Computed properties of ThCoAl4 (Cmcm)

This crystal was built from ThCoGa4 (Cmcm) by replacing Ga by Al.

Method
We optimised the atoms and lattice with plane-wave r2SCAN, keeping the symmetry. For comparison we relaxed it with PBEsol and the machine-learned potential PET-OMat-S.

Computing times, on virtual CPUs of a shared Intel Xeon (Granite Rapids) server
Method | k-points | One run
r2SCAN | 8×5×8 | 2.6 min on 2 CPUs
PBEsol | 8×5×8 | 1.8 min on 1 CPU
r2SCAN (second run) | 8×5×8 | 3 min on 2 CPUs
PET-OMat-S | n/a | under 1 s on 1 CPU
One run is the wall time to compute the 12-atom cell from scratch, at fixed geometry with those k-points, plus any analysis of its bands, orbitals and charges, which differs between methods.

The properties listed below are for a state with no moment on Co. The density of states is a broadened average over interpolated bands, and can be 20% or more from the value at the Fermi level itself.

Structure
Orthorhombic, Cmcm (No. 63), with a = 4.090 Å, b = 15.669 Å, c = 6.691 Å
Co 4c (0, 0.2290, 1/4)
Al 4b (0, 1/2, 0), 8f (0, 0.6933, 0.058), 4c (0, 0.0822, 1/4)
Th 4c (0, 0.1166, 3/4)

Stability
At 0 K, PET-OMat-S finds no imaginary vibration in a supercell of 48 atoms.

Properties
Property | r2SCAN | PBEsol | PET-OMat-S
Formation energy (eV/atom) | −0.484 | −0.498 | −0.493
Volume per atom (Å³) | 17.87 | 17.60 | 18.11
Bulk modulus (GPa) | n/a | 108 | 100
Density of states within 0.4 eV of E_F (states/eV per atom) | 0.38 | 0.42 | n/a
Shear modulus (GPa) | n/a | 67 | 62
Debye temperature from elasticity (K) | n/a | 414 | 400

It has no band gap in r2SCAN, and the states at the Fermi level are mainly Al p and Co d.